Relaxed structures: SiS2

In SiS2, a fraction x of the S atoms was replaced by O. Every composition used one cell of 6 atoms with 4 of these sites, and the atoms and the lattice relaxed.

SiS2 (I-42d), relaxed in GAM (VASP):
{"group": "I-42d", "cell": {"a": 5.597, "c": 8.757}, "sites": [["S", "8d", 0.2081, 0.75, 0.125], ["Si", "4a", 0, 0, 0]]}

Si2S3O (C2), relaxed in GAM (VASP):
{"group": "C2", "cell": {"a": 9.663, "b": 5.705, "c": 5.281, "beta": 119.94}, "sites": [["O", "2b", 0, 0.0176, 0.5], ["S", "2a", 0, 0.3194, 0], ["S", "4c", 0.2266, 0.843, 0.2736], ["Si", "4c", 0.1183, 0.1135, 0.3835]]}

Si2S3O (C2), relaxed in r2SCAN+D3(BJ)-ATM (our DFT code):
{"group": "C2", "cell": {"a": 9.639, "b": 5.597, "c": 5.164, "beta": 119.94}, "sites": [["O", "2b", 0, 0.0053, 0.5], ["S", "2a", 0, 0.3321, 0], ["S", "4c", 0.2276, 0.8446, 0.2577], ["Si", "4c", 0.1184, 0.1117, 0.385]]}

Si2S3O (C2), relaxed in WC (SIESTA):
{"group": "C2", "cell": {"a": 9.663, "b": 5.549, "c": 5.16, "beta": 119.92}, "sites": [["O", "2a", 0, 0.7427, 0], ["S", "2b", 0, 0.0916, 0.5], ["S", "4c", 0.2299, 0.5967, 0.7489], ["Si", "4c", 0.1183, 0.8611, 0.8845]]}

SiSO (I212121), unstable to distortion according to a learned potential, relaxed in GAM (VASP):
{"group": "I2_12_12_1", "cell": {"a": 4.815, "b": 5.706, "c": 8.222}, "sites": [["O", "4b", 0.25, 0.1451, 0.5], ["S", "4a", 0.2191, 0.5, 0.75], ["Si", "4c", 0, 0.25, 0.6129]]}

SiSO (I212121), unstable to distortion according to a learned potential, relaxed in LDA (GPAW):
{"group": "I2_12_12_1", "cell": {"a": 4.68, "b": 5.505, "c": 8.177}, "sites": [["O", "4b", 0.25, 0.1265, 0.5], ["S", "4a", 0.2456, 0.5, 0.75], ["Si", "4c", 0, 0.25, 0.6143]]}

SiSO (I212121), unstable to distortion according to a learned potential, relaxed in r2SCAN+D3(BJ)-ATM (our DFT code):
{"group": "I2_12_12_1", "cell": {"a": 4.724, "b": 5.603, "c": 8.21}, "sites": [["O", "4b", 0.25, 0.1351, 0.5], ["S", "4a", 0.2348, 0.5, 0.75], ["Si", "4c", 0, 0.25, 0.6129]]}

SiSO (I212121), unstable to distortion according to a learned potential, relaxed in WC (SIESTA):
{"group": "I2_12_12_1", "cell": {"a": 4.728, "b": 5.551, "c": 8.237}, "sites": [["O", "4b", 0.25, 0.1251, 0.5], ["S", "4a", 0.2459, 0.5, 0.75], ["Si", "4c", 0, 0.25, 0.6133]]}

Si2SO3 (C2), relaxed in GAM (VASP):
{"group": "C2", "cell": {"a": 8.878, "b": 4.884, "c": 5.389, "beta": 120.2}, "sites": [["O", "2a", 0, 0.9885, 0], ["O", "4c", 0.242, 0.1521, 0.8938], ["S", "2b", 0, 0.6773, 0.5], ["Si", "4c", 0.1307, 0.89, 0.8909]]}

Si2SO3 (C2), relaxed in r2SCAN+D3(BJ)-ATM (our DFT code):
{"group": "C2", "cell": {"a": 8.796, "b": 4.792, "c": 5.296, "beta": 119.35}, "sites": [["O", "2a", 0, 0.0061, 0], ["O", "4c", 0.2465, 0.1495, 0.8858], ["S", "2b", 0, 0.6637, 0.5], ["Si", "4c", 0.1306, 0.8905, 0.8904]]}

Si2SO3 (C2), relaxed in WC (SIESTA):
{"group": "C2", "cell": {"a": 8.805, "b": 4.763, "c": 5.238, "beta": 119.13}, "sites": [["O", "2a", 0, 0.0226, 0], ["O", "4c", 0.2485, 0.148, 0.8742], ["S", "2b", 0, 0.65, 0.5], ["Si", "4c", 0.1301, 0.8907, 0.8893]]}

SiO2 (I-42d), relaxed in GAM (VASP):
{"group": "I-42d", "cell": {"a": 4.973, "c": 7.311}, "sites": [["O", "8d", 0.0928, 0.75, 0.125], ["Si", "4a", 0, 0, 0]]}
